Relaxed structures: ZnSnP2

In ZnSnP2, one Sn atom in 10 was replaced by Ti, Ni or Mo. All runs used one cell of 40 atoms, in which the atoms and the lattice relaxed.

Ti substituting for Sn in ZnSnP2 (I-42d), 1 in 10, relaxed in r2SCAN (our DFT code):
{"group": "I-4", "cell": {"a": 12.605, "c": 11.293}, "sites": [["P", "8g", 0.0413, 0.1453, 0.1254], ["P", "8g", 0.0441, 0.6517, 0.369], ["P", "8g", 0.0546, 0.6408, 0.8758], ["P", "8g", 0.0596, 0.1548, 0.6241], ["P", "8g", 0.242, 0.7464, 0.1249], ["Sn", "2b", 0, 0, 0.5], ["Sn", "8g", 0.0992, 0.7996, 0.7501], ["Sn", "8g", 0.0997, 0.3013, 0.0019], ["Ti", "2c", 0, 0.5, 0.25], ["Zn", "2a", 0, 0, 0], ["Zn", "2d", 0, 0.5, 0.75], ["Zn", "8g", 0.0995, 0.7993, 0.2504], ["Zn", "8g", 0.0995, 0.3002, 0.4979]]}

Ti substituting for Sn in ZnSnP2 (I-42d), 1 in 10, relaxed in PBEsol (our DFT code):
{"group": "I-4", "cell": {"a": 12.538, "c": 11.243}, "sites": [["P", "8g", 0.0402, 0.1448, 0.1255], ["P", "8g", 0.0434, 0.6521, 0.3681], ["P", "8g", 0.0552, 0.6396, 0.876], ["P", "8g", 0.0607, 0.1555, 0.624], ["P", "8g", 0.241, 0.746, 0.125], ["Sn", "2b", 0, 0, 0.5], ["Sn", "8g", 0.0992, 0.7994, 0.7502], ["Sn", "8g", 0.0997, 0.3015, 0.0021], ["Ti", "2c", 0, 0.5, 0.25], ["Zn", "2a", 0, 0, 0], ["Zn", "2d", 0, 0.5, 0.75], ["Zn", "8g", 0.0992, 0.3001, 0.4975], ["Zn", "8g", 0.0994, 0.7994, 0.2506]]}

Ti substituting for Sn in ZnSnP2 (I-42d), 1 in 10, relaxed in GAM (VASP):
{"group": "I-4", "cell": {"a": 12.735, "c": 11.376}, "sites": [["P", "8g", 0.044, 0.1467, 0.1254], ["P", "8g", 0.0457, 0.6488, 0.3691], ["P", "8g", 0.0531, 0.6436, 0.8757], ["P", "8g", 0.0569, 0.1534, 0.6242], ["P", "8g", 0.2447, 0.7476, 0.1249], ["Sn", "2b", 0, 0, 0.5], ["Sn", "8g", 0.0993, 0.7996, 0.7501], ["Sn", "8g", 0.0997, 0.3012, 0.0018], ["Ti", "2c", 0, 0.5, 0.25], ["Zn", "2a", 0, 0, 0], ["Zn", "2d", 0, 0.5, 0.75], ["Zn", "8g", 0.0993, 0.7991, 0.2504], ["Zn", "8g", 0.0995, 0.3003, 0.498]]}

Ti substituting for Sn in ZnSnP2 (I-42d), 1 in 10, relaxed in r2SCAN+rVV10 (our DFT code):
{"group": "I-4", "cell": {"a": 12.56, "c": 11.256}, "sites": [["P", "8g", 0.041, 0.1452, 0.1254], ["P", "8g", 0.0439, 0.652, 0.369], ["P", "8g", 0.0547, 0.6406, 0.8758], ["P", "8g", 0.0599, 0.155, 0.6241], ["P", "8g", 0.2418, 0.7463, 0.1249], ["Sn", "2b", 0, 0, 0.5], ["Sn", "8g", 0.0992, 0.7996, 0.7501], ["Sn", "8g", 0.0997, 0.3013, 0.0019], ["Ti", "2c", 0, 0.5, 0.25], ["Zn", "2a", 0, 0, 0], ["Zn", "2d", 0, 0.5, 0.75], ["Zn", "8g", 0.0994, 0.3002, 0.4978], ["Zn", "8g", 0.0995, 0.7993, 0.2504]]}

Ti substituting for Sn in ZnSnP2 (I-42d), 1 in 10, relaxed in HSE06 (our DFT code):
{"group": "I-4", "cell": {"a": 12.648, "c": 11.313}, "sites": [["P", "8g", 0.043, 0.146, 0.1255], ["P", "8g", 0.0451, 0.65, 0.3691], ["P", "8g", 0.0538, 0.6425, 0.8757], ["P", "8g", 0.0581, 0.1541, 0.6241], ["P", "8g", 0.2437, 0.7473, 0.1248], ["Sn", "2b", 0, 0, 0.5], ["Sn", "8g", 0.0992, 0.7995, 0.7499], ["Sn", "8g", 0.0995, 0.3011, 0.0018], ["Ti", "2c", 0, 0.5, 0.25], ["Zn", "2a", 0, 0, 0], ["Zn", "2d", 0, 0.5, 0.75], ["Zn", "8g", 0.0995, 0.7993, 0.2502], ["Zn", "8g", 0.0996, 0.3003, 0.4978]]}

Ni substituting for Sn in ZnSnP2 (I-42d), 1 in 10, spin-polarized, relaxed in r2SCAN (our DFT code):
{"group": "I-4", "cell": {"a": 12.528, "c": 11.254}, "sites": [["Ni", "2c", 0, 0.5, 0.25], ["P", "8g", 0.0399, 0.6435, 0.3604], ["P", "8g", 0.0403, 0.1458, 0.1258], ["P", "8g", 0.0545, 0.6404, 0.877], ["P", "8g", 0.0619, 0.1559, 0.6226], ["P", "8g", 0.2433, 0.7468, 0.1244], ["Sn", "2b", 0, 0, 0.5], ["Sn", "8g", 0.0978, 0.7998, 0.7505], ["Sn", "8g", 0.1, 0.305, 0.0057], ["Zn", "2a", 0, 0, 0], ["Zn", "2d", 0, 0.5, 0.75], ["Zn", "8g", 0.0976, 0.3021, 0.4937], ["Zn", "8g", 0.0996, 0.7954, 0.2514]]}

Ni substituting for Sn in ZnSnP2 (I-42d), 1 in 10, spin-polarized, relaxed in PBEsol (our DFT code) (doubtful):
{"group": "I-4", "cell": {"a": 12.447, "c": 11.205}, "sites": [["Ni", "2c", 0, 0.5, 0.25], ["P", "8g", 0.0383, 0.6419, 0.3571], ["P", "8g", 0.0389, 0.1455, 0.126], ["P", "8g", 0.0549, 0.6389, 0.8779], ["P", "8g", 0.0631, 0.157, 0.622], ["P", "8g", 0.242, 0.7461, 0.125], ["Sn", "2b", 0, 0, 0.5], ["Sn", "8g", 0.0975, 0.7997, 0.751], ["Sn", "8g", 0.1009, 0.3059, 0.0066], ["Zn", "2a", 0, 0, 0], ["Zn", "2d", 0, 0.5, 0.75], ["Zn", "8g", 0.0967, 0.3024, 0.4923], ["Zn", "8g", 0.0995, 0.795, 0.2528]]}

Ni substituting for Sn in ZnSnP2 (I-42d), 1 in 10, spin-polarized, relaxed in GAM (VASP):
{"group": "I-4", "cell": {"a": 12.67, "c": 11.35}, "sites": [["Ni", "2c", 0, 0.5, 0.25], ["P", "8g", 0.0419, 0.6418, 0.3628], ["P", "8g", 0.0432, 0.1471, 0.1256], ["P", "8g", 0.0531, 0.6434, 0.8762], ["P", "8g", 0.0587, 0.1542, 0.6231], ["P", "8g", 0.2457, 0.7477, 0.1243], ["Sn", "2b", 0, 0, 0.5], ["Sn", "8g", 0.0983, 0.8, 0.7502], ["Sn", "8g", 0.0997, 0.3042, 0.0046], ["Zn", "2a", 0, 0, 0], ["Zn", "2d", 0, 0.5, 0.75], ["Zn", "8g", 0.0984, 0.3022, 0.4949], ["Zn", "8g", 0.0992, 0.7951, 0.2507]]}

Ni substituting for Sn in ZnSnP2 (I-42d), 1 in 10, spin-polarized, relaxed in r2SCAN+rVV10 (our DFT code):
{"group": "I-4", "cell": {"a": 12.481, "c": 11.216}, "sites": [["Ni", "2c", 0, 0.5, 0.25], ["P", "8g", 0.0396, 0.6436, 0.36], ["P", "8g", 0.04, 0.1457, 0.1258], ["P", "8g", 0.0546, 0.6401, 0.8771], ["P", "8g", 0.0622, 0.1561, 0.6225], ["P", "8g", 0.2432, 0.7467, 0.1244], ["Sn", "2b", 0, 0, 0.5], ["Sn", "8g", 0.0977, 0.7998, 0.7505], ["Sn", "8g", 0.1001, 0.3051, 0.0059], ["Zn", "2a", 0, 0, 0], ["Zn", "2d", 0, 0.5, 0.75], ["Zn", "8g", 0.0974, 0.3021, 0.4936], ["Zn", "8g", 0.0997, 0.7954, 0.2515]]}

Mo substituting for Sn in ZnSnP2 (I-42d), 1 in 10, spin-polarized, relaxed in r2SCAN (our DFT code):
{"group": "I-4", "cell": {"a": 12.594, "c": 11.294}, "sites": [["Mo", "2c", 0, 0.5, 0.25], ["P", "8g", 0.0411, 0.1453, 0.1254], ["P", "8g", 0.043, 0.6505, 0.3676], ["P", "8g", 0.0546, 0.6409, 0.8757], ["P", "8g", 0.0601, 0.155, 0.6237], ["P", "8g", 0.2422, 0.7464, 0.125], ["Sn", "2b", 0, 0, 0.5], ["Sn", "8g", 0.0989, 0.7998, 0.7502], ["Sn", "8g", 0.0998, 0.3014, 0.0019], ["Zn", "2a", 0, 0, 0], ["Zn", "2d", 0, 0.5, 0.75], ["Zn", "8g", 0.0995, 0.7989, 0.2504], ["Zn", "8g", 0.0997, 0.3007, 0.4975]]}

Mo substituting for Sn in ZnSnP2 (I-42d), 1 in 10, spin-polarized, relaxed in PBEsol (our DFT code):
{"group": "I-4", "cell": {"a": 12.524, "c": 11.245}, "sites": [["Mo", "2c", 0, 0.5, 0.25], ["P", "8g", 0.0399, 0.1448, 0.1255], ["P", "8g", 0.0417, 0.65, 0.3658], ["P", "8g", 0.0551, 0.6396, 0.876], ["P", "8g", 0.0612, 0.1558, 0.6234], ["P", "8g", 0.2412, 0.7459, 0.1253], ["Sn", "2b", 0, 0, 0.5], ["Sn", "8g", 0.0988, 0.7997, 0.7504], ["Sn", "8g", 0.0999, 0.3017, 0.0023], ["Zn", "2a", 0, 0, 0], ["Zn", "2d", 0, 0.5, 0.75], ["Zn", "8g", 0.0994, 0.7989, 0.2508], ["Zn", "8g", 0.0996, 0.3007, 0.497]]}

Mo substituting for Sn in ZnSnP2 (I-42d), 1 in 10, spin-polarized, relaxed in GAM (VASP):
{"group": "I-4", "cell": {"a": 12.73, "c": 11.381}, "sites": [["Mo", "2c", 0, 0.5, 0.25], ["P", "8g", 0.0439, 0.1466, 0.1254], ["P", "8g", 0.0446, 0.6475, 0.3678], ["P", "8g", 0.0532, 0.6437, 0.8754], ["P", "8g", 0.0572, 0.1536, 0.6238], ["P", "8g", 0.2449, 0.7477, 0.1248], ["Sn", "2b", 0, 0, 0.5], ["Sn", "8g", 0.0991, 0.7998, 0.75], ["Sn", "8g", 0.0996, 0.3014, 0.0018], ["Zn", "2a", 0, 0, 0], ["Zn", "2d", 0, 0.5, 0.75], ["Zn", "8g", 0.0994, 0.7988, 0.25], ["Zn", "8g", 0.1001, 0.3007, 0.4979]]}

Mo substituting for Sn in ZnSnP2 (I-42d), 1 in 10, spin-polarized, relaxed in r2SCAN+rVV10 (our DFT code):
{"group": "I-4", "cell": {"a": 12.549, "c": 11.256}, "sites": [["Mo", "2c", 0, 0.5, 0.25], ["P", "8g", 0.0408, 0.1452, 0.1254], ["P", "8g", 0.0429, 0.6508, 0.3675], ["P", "8g", 0.0547, 0.6406, 0.8758], ["P", "8g", 0.0603, 0.1552, 0.6237], ["P", "8g", 0.242, 0.7462, 0.125], ["Sn", "2b", 0, 0, 0.5], ["Sn", "8g", 0.0989, 0.7998, 0.7502], ["Sn", "8g", 0.0998, 0.3014, 0.0019], ["Zn", "2a", 0, 0, 0], ["Zn", "2d", 0, 0.5, 0.75], ["Zn", "8g", 0.0996, 0.7989, 0.2505], ["Zn", "8g", 0.0997, 0.3007, 0.4975]]}

Mo substituting for Sn in ZnSnP2 (I-42d), 1 in 10, spin-polarized, relaxed in HSE06 (our DFT code):
{"group": "I-4", "cell": {"a": 12.639, "c": 11.315}, "sites": [["Mo", "2c", 0, 0.5, 0.25], ["P", "8g", 0.0428, 0.146, 0.1255], ["P", "8g", 0.0443, 0.6491, 0.368], ["P", "8g", 0.0538, 0.6425, 0.8757], ["P", "8g", 0.0584, 0.1542, 0.6237], ["P", "8g", 0.2439, 0.7472, 0.1249], ["Sn", "2b", 0, 0, 0.5], ["Sn", "8g", 0.099, 0.7997, 0.75], ["Sn", "8g", 0.0996, 0.3012, 0.0018], ["Zn", "2a", 0, 0, 0], ["Zn", "2d", 0, 0.5, 0.75], ["Zn", "8g", 0.0996, 0.7989, 0.2502], ["Zn", "8g", 0.0998, 0.3007, 0.4976]]}
